Relaxed structures: ZnTiO3

The amount of V in ZnTiO3 was varied, by putting it in place of one Zn atom in cells of 70, 40 and 20 atoms. In each cell the atoms and the lattice relaxed.

ZnTiO3 (R-3), relaxed in vdW-DF-cx (VASP):
{"group": "R-3", "cell": {"a": 5.083, "c": 13.857}, "sites": [["O", "18f", 0.0167, 0.3707, 0.9208], ["Ti", "6c", 0, 0, 0.3538], ["Zn", "6c", 0, 0, 0.1389]]}

ZnTiO3 (R-3), relaxed in r2SCAN50 (our DFT code):
{"group": "R-3", "cell": {"a": 5.019, "c": 13.748}, "sites": [["O", "18f", 0.0164, 0.6441, 0.9217], ["Ti", "6c", 0, 0, 0.3524], ["Zn", "6c", 0, 0, 0.1388]]}

V substituting for Zn in ZnTiO3 (R-3), 7.14% V, spin-polarized, relaxed in HSE06 (our DFT code):
{"group": "R3", "cell": {"a": 13.411, "c": 13.923}, "sites": [["O", "9b", 0.0012, 0.3461, 0.5879], ["O", "9b", 0.0129, 0.6784, 0.7449], ["O", "9b", 0.0349, 0.5595, 0.9215], ["O", "9b", 0.0355, 0.9058, 0.7449], ["O", "9b", 0.0461, 0.8914, 0.0773], ["O", "9b", 0.0489, 0.5851, 0.255], ["O", "9b", 0.0599, 0.5703, 0.588], ["O", "9b", 0.0609, 0.9169, 0.4122], ["O", "9b", 0.1302, 0.0361, 0.2544], ["O", "9b", 0.131, 0.3821, 0.0777], ["O", "9b", 0.1415, 0.3676, 0.4111], ["O", "9b", 0.144, 0.0607, 0.5883], ["O", "9b", 0.1551, 0.0465, 0.9212], ["O", "9b", 0.1562, 0.3927, 0.7448], ["Ti", "3a", 0, 0, 0.3551], ["Ti", "3a", 0, 0, 0.6468], ["Ti", "9b", 0.0475, 0.239, 0.3135], ["Ti", "9b", 0.0476, 0.2371, 0.02], ["Ti", "9b", 0.1426, 0.7139, 0.353], ["Ti", "9b", 0.1431, 0.7141, 0.6467], ["V", "3a", 0, 0, 0.1512], ["Zn", "3a", 0, 0, 0.8618], ["Zn", "9b", 0.0474, 0.2381, 0.805], ["Zn", "9b", 0.048, 0.238, 0.5282], ["Zn", "9b", 0.1414, 0.7146, 0.8609], ["Zn", "9b", 0.1432, 0.7147, 0.1385]]}

V substituting for Zn in ZnTiO3 (R-3), 7.14% V, spin-polarized, relaxed in PBEsol (our DFT code):
{"group": "R3", "cell": {"a": 13.389, "c": 13.806}, "sites": [["O", "9b", 0.0024, 0.346, 0.5872], ["O", "9b", 0.0133, 0.6773, 0.7461], ["O", "9b", 0.0355, 0.5609, 0.9206], ["O", "9b", 0.0365, 0.9064, 0.7459], ["O", "9b", 0.0439, 0.8957, 0.0795], ["O", "9b", 0.0493, 0.5847, 0.254], ["O", "9b", 0.0591, 0.5696, 0.5885], ["O", "9b", 0.0609, 0.9163, 0.4124], ["O", "9b", 0.1286, 0.0347, 0.2496], ["O", "9b", 0.1327, 0.3832, 0.0782], ["O", "9b", 0.141, 0.3678, 0.4118], ["O", "9b", 0.1447, 0.0609, 0.5875], ["O", "9b", 0.1542, 0.0455, 0.9202], ["O", "9b", 0.1557, 0.3909, 0.7457], ["Ti", "3a", 0, 0, 0.354], ["Ti", "3a", 0, 0, 0.6463], ["Ti", "9b", 0.0471, 0.2367, 0.021], ["Ti", "9b", 0.0476, 0.2391, 0.3131], ["Ti", "9b", 0.1421, 0.7136, 0.3537], ["Ti", "9b", 0.1437, 0.7146, 0.6466], ["V", "3a", 0, 0, 0.152], ["Zn", "3a", 0, 0, 0.8612], ["Zn", "9b", 0.0467, 0.2376, 0.8062], ["Zn", "9b", 0.0477, 0.2378, 0.5276], ["Zn", "9b", 0.1409, 0.715, 0.8605], ["Zn", "9b", 0.1433, 0.7142, 0.1394]]}

V substituting for Zn in ZnTiO3 (R-3), 7.14% V, spin-polarized, relaxed in r2SCAN (our DFT code):
{"group": "R3", "cell": {"a": 13.421, "c": 13.873}, "sites": [["O", "9b", 0.002, 0.6559, 0.5875], ["O", "9b", 0.0125, 0.3353, 0.7461], ["O", "9b", 0.0347, 0.4745, 0.9214], ["O", "9b", 0.0363, 0.1301, 0.7479], ["O", "9b", 0.0458, 0.1542, 0.0796], ["O", "9b", 0.0495, 0.4655, 0.2549], ["O", "9b", 0.0582, 0.4891, 0.5877], ["O", "9b", 0.0606, 0.1445, 0.4125], ["O", "9b", 0.1301, 0.0937, 0.2543], ["O", "9b", 0.1313, 0.7486, 0.0792], ["O", "9b", 0.1415, 0.7729, 0.4126], ["O", "9b", 0.1446, 0.0839, 0.5873], ["O", "9b", 0.1518, 0.1068, 0.9213], ["O", "9b", 0.1561, 0.7636, 0.7456], ["Ti", "3a", 0, 0, 0.3541], ["Ti", "3a", 0, 0, 0.6449], ["Ti", "9b", 0.0471, 0.8091, 0.3127], ["Ti", "9b", 0.0477, 0.81, 0.0207], ["Ti", "9b", 0.142, 0.4277, 0.3539], ["Ti", "9b", 0.1436, 0.4296, 0.6457], ["V", "3a", 0, 0, 0.8484], ["Zn", "3a", 0, 0, 0.1391], ["Zn", "9b", 0.0478, 0.8099, 0.5273], ["Zn", "9b", 0.048, 0.8076, 0.8065], ["Zn", "9b", 0.1425, 0.4288, 0.8606], ["Zn", "9b", 0.1433, 0.4288, 0.1393]]}

V substituting for Zn in ZnTiO3 (R-3), 7.14% V, spin-polarized, relaxed in r2SCAN50 (our DFT code):
{"group": "R3", "cell": {"a": 13.287, "c": 13.771}, "sites": [["O", "9b", 0.001, 0.6548, 0.5887], ["O", "9b", 0.0132, 0.3345, 0.7453], ["O", "9b", 0.0341, 0.4745, 0.9222], ["O", "9b", 0.0367, 0.1302, 0.744], ["O", "9b", 0.0463, 0.1551, 0.0787], ["O", "9b", 0.0491, 0.464, 0.2555], ["O", "9b", 0.0598, 0.4899, 0.5887], ["O", "9b", 0.0609, 0.1442, 0.4116], ["O", "9b", 0.1293, 0.0938, 0.2553], ["O", "9b", 0.1305, 0.7479, 0.0783], ["O", "9b", 0.1419, 0.774, 0.4117], ["O", "9b", 0.1444, 0.0833, 0.5875], ["O", "9b", 0.1566, 0.7634, 0.746], ["O", "9b", 0.1573, 0.1108, 0.9232], ["Ti", "3a", 0, 0, 0.3524], ["Ti", "3a", 0, 0, 0.6444], ["Ti", "9b", 0.0471, 0.8095, 0.0193], ["Ti", "9b", 0.0474, 0.8094, 0.3146], ["Ti", "9b", 0.142, 0.4278, 0.3521], ["Ti", "9b", 0.1433, 0.429, 0.648], ["V", "3a", 0, 0, 0.8507], ["Zn", "3a", 0, 0, 0.1386], ["Zn", "9b", 0.0478, 0.8083, 0.8059], ["Zn", "9b", 0.0483, 0.8096, 0.5279], ["Zn", "9b", 0.1428, 0.4284, 0.8617], ["Zn", "9b", 0.1432, 0.4284, 0.1385]]}

V substituting for Zn in ZnTiO3 (R-3), 12.5% V, spin-polarized, relaxed in HSE06 (our DFT code):
{"group": "R3", "cell": {"a": 10.14, "c": 13.929}, "sites": [["O", "9b", 0.0081, 0.6857, 0.0779], ["O", "9b", 0.0083, 0.186, 0.0766], ["O", "9b", 0.0115, 0.1591, 0.7449], ["O", "9b", 0.0182, 0.3444, 0.5878], ["O", "9b", 0.0201, 0.8456, 0.5882], ["O", "9b", 0.1551, 0.6746, 0.5878], ["O", "9b", 0.159, 0.1481, 0.2541], ["O", "9b", 0.1744, 0.0191, 0.4119], ["Ti", "3a", 0, 0, 0.3546], ["Ti", "3a", 0, 0, 0.6471], ["Ti", "9b", 0.0015, 0.5002, 0.6468], ["Ti", "9b", 0.1669, 0.334, 0.6866], ["V", "3a", 0, 0, 0.1509], ["Zn", "3a", 0, 0, 0.8616], ["Zn", "9b", 0.167, 0.3341, 0.4717], ["Zn", "9b", 0.1676, 0.8314, 0.1945]]}

V substituting for Zn in ZnTiO3 (R-3), 12.5% V, spin-polarized, relaxed in PBEsol (our DFT code):
{"group": "R3", "cell": {"a": 10.12, "c": 13.793}, "sites": [["O", "9b", 0.0072, 0.6567, 0.7445], ["O", "9b", 0.0091, 0.1791, 0.079], ["O", "9b", 0.011, 0.1595, 0.7465], ["O", "9b", 0.017, 0.3425, 0.588], ["O", "9b", 0.0195, 0.8445, 0.5878], ["O", "9b", 0.1567, 0.676, 0.5869], ["O", "9b", 0.1577, 0.1459, 0.2493], ["O", "9b", 0.1755, 0.0187, 0.4124], ["Ti", "3a", 0, 0, 0.3536], ["Ti", "3a", 0, 0, 0.6475], ["Ti", "9b", 0.0011, 0.5004, 0.6466], ["Ti", "9b", 0.1669, 0.8321, 0.6874], ["V", "3a", 0, 0, 0.1512], ["Zn", "3a", 0, 0, 0.8614], ["Zn", "9b", 0.1665, 0.3341, 0.473], ["Zn", "9b", 0.1683, 0.8309, 0.194]]}

V substituting for Zn in ZnTiO3 (R-3), 12.5% V, spin-polarized, relaxed in r2SCAN (our DFT code):
{"group": "R3", "cell": {"a": 10.148, "c": 13.87}, "sites": [["O", "9b", 0.0087, 0.1828, 0.0781], ["O", "9b", 0.0088, 0.6576, 0.745], ["O", "9b", 0.0106, 0.159, 0.746], ["O", "9b", 0.0174, 0.3432, 0.5875], ["O", "9b", 0.0194, 0.8446, 0.5876], ["O", "9b", 0.1565, 0.6754, 0.587], ["O", "9b", 0.1585, 0.1482, 0.2519], ["O", "9b", 0.1751, 0.0185, 0.4125], ["Ti", "3a", 0, 0, 0.3547], ["Ti", "3a", 0, 0, 0.6467], ["Ti", "9b", 0.0012, 0.5003, 0.6461], ["Ti", "9b", 0.1669, 0.8326, 0.6875], ["V", "3a", 0, 0, 0.1511], ["Zn", "3a", 0, 0, 0.8609], ["Zn", "9b", 0.1668, 0.3341, 0.4727], ["Zn", "9b", 0.1682, 0.8312, 0.1937]]}

V substituting for Zn in ZnTiO3 (R-3), 12.5% V, spin-polarized, relaxed in r2SCAN50 (our DFT code):
{"group": "R3", "cell": {"a": 10.049, "c": 13.792}, "sites": [["O", "9b", 0.008, 0.6864, 0.078], ["O", "9b", 0.0089, 0.1892, 0.0762], ["O", "9b", 0.0111, 0.1582, 0.7445], ["O", "9b", 0.0188, 0.3445, 0.5874], ["O", "9b", 0.0204, 0.8456, 0.5881], ["O", "9b", 0.1552, 0.6748, 0.588], ["O", "9b", 0.1585, 0.1485, 0.2557], ["O", "9b", 0.1745, 0.0193, 0.4121], ["Ti", "3a", 0, 0, 0.3549], ["Ti", "3a", 0, 0, 0.6478], ["Ti", "9b", 0.0014, 0.5001, 0.6476], ["Ti", "9b", 0.1665, 0.3334, 0.6852], ["V", "3a", 0, 0, 0.1492], ["Zn", "3a", 0, 0, 0.8611], ["Zn", "9b", 0.167, 0.8328, 0.4717], ["Zn", "9b", 0.1674, 0.8317, 0.1944]]}

V substituting for Zn in ZnTiO3 (R-3), 25% V, spin-polarized, relaxed in HSE06 (our DFT code):
20
Lattice="-5.072 0 0 -2.536 -4.3925 0 2.536 -1.4642 9.2946" pbc="T T T"
Ti -2.536 -1.464 0.26
O -5.764 -4.331 1.109
O -3.511 -2.827 1.109
O -0.869 -1.627 1.109
Zn -2.536 -4.392 1.982
V -5.072 -2.928 2.549
O -4.089 -4.486 3.576
O -1.84 -3.001 3.576
O -4.215 -1.298 3.576
Ti -2.536 -1.464 4.366
Ti -2.536 -4.392 4.934
O -0.865 -4.565 5.758
O -3.222 -2.859 5.758
O -0.984 -1.361 5.758
Zn 0 -2.928 6.539
Zn -2.536 -1.464 7.337
O -4.211 -4.226 8.215
O -1.554 -3.026 8.215
O 0.693 -1.533 8.215
Ti -2.536 -4.392 9.005

V substituting for Zn in ZnTiO3 (R-3), 25% V, spin-polarized, relaxed in PBEsol (our DFT code):
20
Lattice="-5.0577 0 0 -2.5288 -4.3801 0 2.5288 -1.46 9.1888" pbc="T T T"
Ti -2.529 -1.46 0.251
O -5.736 -4.303 1.16
O -3.521 -2.816 1.16
O -0.859 -1.641 1.16
Zn -2.529 -4.38 1.955
V -5.058 -2.92 2.509
O -4.111 -4.398 3.5
O -1.753 -3.001 3.5
O -4.251 -1.362 3.5
Ti -2.529 -1.46 4.298
Ti -2.529 -4.38 4.868
O -0.851 -4.547 5.686
O -3.223 -2.844 5.686
O -0.983 -1.369 5.686
Zn 0 -2.92 6.469
Zn -2.529 -1.46 7.235
O -4.214 -4.227 8.117
O -1.554 -2.997 8.117
O 0.71 -1.536 8.117
Ti -2.529 -4.38 8.916

V substituting for Zn in ZnTiO3 (R-3), 25% V, spin-polarized, relaxed in r2SCAN (our DFT code):
20
Lattice="-5.0754 0 0 -2.5377 -4.3954 0 2.5377 -1.4651 9.2467" pbc="T T T"
Ti -2.538 -1.465 0.262
O -5.772 -4.327 1.134
O -3.518 -2.835 1.134
O -0.862 -1.629 1.134
Zn -2.538 -4.395 1.974
V -5.075 -2.93 2.527
O -4.107 -4.453 3.536
O -1.803 -3.008 3.536
O -4.241 -1.33 3.536
Ti -2.538 -1.465 4.328
Ti -2.538 -4.395 4.917
O -0.857 -4.561 5.73
O -3.235 -2.857 5.73
O -0.984 -1.373 5.73
Zn 0 -2.93 6.522
Zn -2.538 -1.465 7.29
O -4.224 -4.238 8.162
O -1.558 -3.014 8.162
O 0.707 -1.539 8.162
Ti -2.538 -4.395 8.959

V substituting for Zn in ZnTiO3 (R-3), 25% V, spin-polarized, relaxed in vdW-DF-cx (VASP):
20
Lattice="-5.0805 0 0 -2.5403 -4.3999 0 2.5403 -1.4666 9.2094" pbc="T T T"
Ti -2.54 -1.467 0.251
O -5.76 -4.323 1.162
O -3.537 -2.827 1.162
O -0.863 -1.65 1.162
Zn -2.54 -4.4 1.95
V -5.081 -2.933 2.52
O -4.13 -4.418 3.508
O -1.761 -3.015 3.508
O -4.27 -1.367 3.508
Ti -2.54 -1.467 4.309
Ti -2.54 -4.4 4.876
O -0.856 -4.57 5.7
O -3.235 -2.857 5.7
O -0.989 -1.373 5.7
Zn 0 -2.933 6.476
Zn -2.54 -1.467 7.257
O -4.233 -4.245 8.136
O -1.56 -3.011 8.136
O 0.712 -1.544 8.136
Ti -2.54 -4.4 8.936

V substituting for Zn in ZnTiO3 (R-3), 25% V, spin-polarized, relaxed in r2SCAN50 (our DFT code):
20
Lattice="-5.0298 0 0 -2.5149 -4.356 0 2.5149 -1.452 9.2217" pbc="T T T"
Ti -2.515 -1.452 0.25
O -5.721 -4.291 1.076
O -3.483 -2.809 1.076
O -0.855 -1.612 1.076
Zn -2.515 -4.356 1.959
V -5.03 -2.904 2.56
O -4.035 -4.478 3.557
O -1.861 -2.978 3.557
O -4.164 -1.255 3.557
Ti -2.515 -1.452 4.364
Ti -2.515 -4.356 4.886
O -0.856 -4.527 5.719
O -3.196 -2.834 5.719
O -0.978 -1.351 5.719
Zn 0 -2.904 6.499
Zn -2.515 -1.452 7.283
O -4.176 -4.186 8.146
O -1.537 -3.002 8.146
O 0.684 -1.524 8.146
Ti -2.515 -4.356 8.925
